Cd2Zn3S2Se3 (Imm2)

The starting structure is that of ZnSe (F-43m), with 2/5 of the Se replaced by S and 2/5 of the Zn replaced by Cd in one ordered arrangement.

How was it computed?
We optimised the atoms and lattice with plane-wave r2SCAN in our DFT code, keeping the symmetry. We then ran the hybrid HSE06 (our DFT code) on the result. For comparison we relaxed it with PBEsol (our DFT code) and the machine-learned potential MACE-MPA-0.

Computing times, on virtual CPUs of a shared AMD EPYC server
Method | k-points | One run
r2SCAN (our DFT code) | 6×6×6 | 2.5 min on 1 CPU
PBEsol (our DFT code) | 6×6×6 | 85 s on 1 CPU
v2-sregTM (VASP) | 6×6×6 | not given
r2SCAN+rVV10 (VASP) | 6×6×6 | not given
HSE06 (our DFT code) | 4×4×4 | 82 s on 2 CPUs
DD-PBE0 (our DFT code) | 4×4×4 | 83 s on 2 CPUs
MACE-MPA-0 | n/a | under 1 s on 1 CPU
One run is the wall time to compute the 10-atom cell from scratch, at fixed geometry with those k-points, plus any analysis of its bands, orbitals and charges, which differs between methods. One run of DD-PBE0 (our DFT code) leaves out the run for its permittivity.

The formation energy's elemental references include the S8 molecule.

Where are the atoms?
The crystal is orthorhombic (Imm2). Its primitive cell in extended XYZ format, in Å:
10
Lattice="-4.0487 0 0 0 0 -4.0304 -2.0243 -14.4965 2.0152" pbc="T T T"
S -2.024 -4.333 0
S -4.049 -6.82 -2.015
Zn -4.049 -0.279 0
Zn -2.024 -3.079 -2.015
Zn -4.049 -5.576 0
Se -4.049 -1.683 -2.015
Se -2.024 -10.03 0
Se -4.049 -13.386 -2.015
Cd -2.024 -8.351 -2.015
Cd -4.049 -11.698 0

What does the calculation predict?
Property | r2SCAN | HSE06 | PBEsol | MACE-MPA-0
Band gap (eV) | 1.48 | 2.00 | 0.92 | n/a
Formation energy (eV/atom) | −0.839 | n/a | −0.661 | −0.694
Volume per atom (Å³) | 23.66 | n/a | 23.16 | 24.57
Mean static permittivity | 9.6 | n/a | n/a | n/a
Bulk modulus (GPa) | n/a | n/a | 64 | 53
Harmonic-mean electron mass (m_e) | 0.136 | n/a | 0.098 | n/a

In r2SCAN the gap is direct; the valence edge is mainly Se p.

What is known of its stability?
At 0 K, r2SCAN finds no imaginary vibration at the zone centre.